In5As2Sb3 (Immm)

In5As2Sb3 was modelled from In5P2Sb3 (Immm; itself made from InSb by substitution) by replacing P by As.

How was it computed?
VASP relaxed the cell in r2SCAN, with PBE PAW potentials (As, In_d, Sb), a 520 eV cutoff, Gaussian smearing of 0.1 eV. A copy was also relaxed with PBEsol (VASP) and the machine-learned potential SevenNet-0.

Computing times, on virtual CPUs of a shared Intel Xeon server
Method | k-points | One run
r2SCAN (VASP) | 8×8×8 | not given
r2SCAN (GPAW) | 8×8×8 | 51 min on 8 CPUs
PBEsol (VASP) | 8×8×8 | not given
SevenNet-0 | n/a | under 1 s on 1 CPU
One run is the wall time to compute the 10-atom cell from scratch, at fixed geometry with those k-points, plus any analysis of its bands, orbitals and charges, which differs between methods.

The density of states is a broadened average over interpolated bands, and can be 20% or more from the value at the Fermi level itself.

Where are the atoms?
The crystal is orthorhombic (Immm). Its primitive cell in JSON:
{"lattice_angstrom": [[-4.1485, 0.0, 0.0], [0.0, 0.0, -5.9356], [2.0743, -10.6157, 2.9678]], "species": ["As", "As", "In", "In", "In", "In", "In", "Sb", "Sb", "Sb"], "fractional": [[0.5959, 0.0959, 0.1918], [0.4041, 0.9041, 0.8082], [0.1849, 0.1849, 0.3699], [0.6027, 0.6027, 0.2053], [0.0, 0.0, 0.0], [0.3973, 0.3973, 0.7947], [0.8151, 0.8151, 0.6301], [0.2053, 0.7053, 0.4105], [0.0, 0.5, 0.0], [0.7947, 0.2947, 0.5895]]}

What does the calculation predict?
Formation energy (eV/atom): r2SCAN gives −0.072, PBEsol gives −0.008, SevenNet-0 gives −0.032
Volume per atom (Å³): r2SCAN gives 26.14, PBEsol gives 25.51, SevenNet-0 gives 26.78
Bulk modulus (GPa): SevenNet-0 gives 53
Density of states at E_F (states/eV per atom): r2SCAN gives 0.60, PBEsol gives 0.60

It has no band gap in r2SCAN, and the states at the Fermi level are mainly Sb p and As p.

What is known of its stability?
At 0 K, SevenNet-0 finds it unstable, with imaginary vibration at the zone centre (down to 33i cm⁻¹).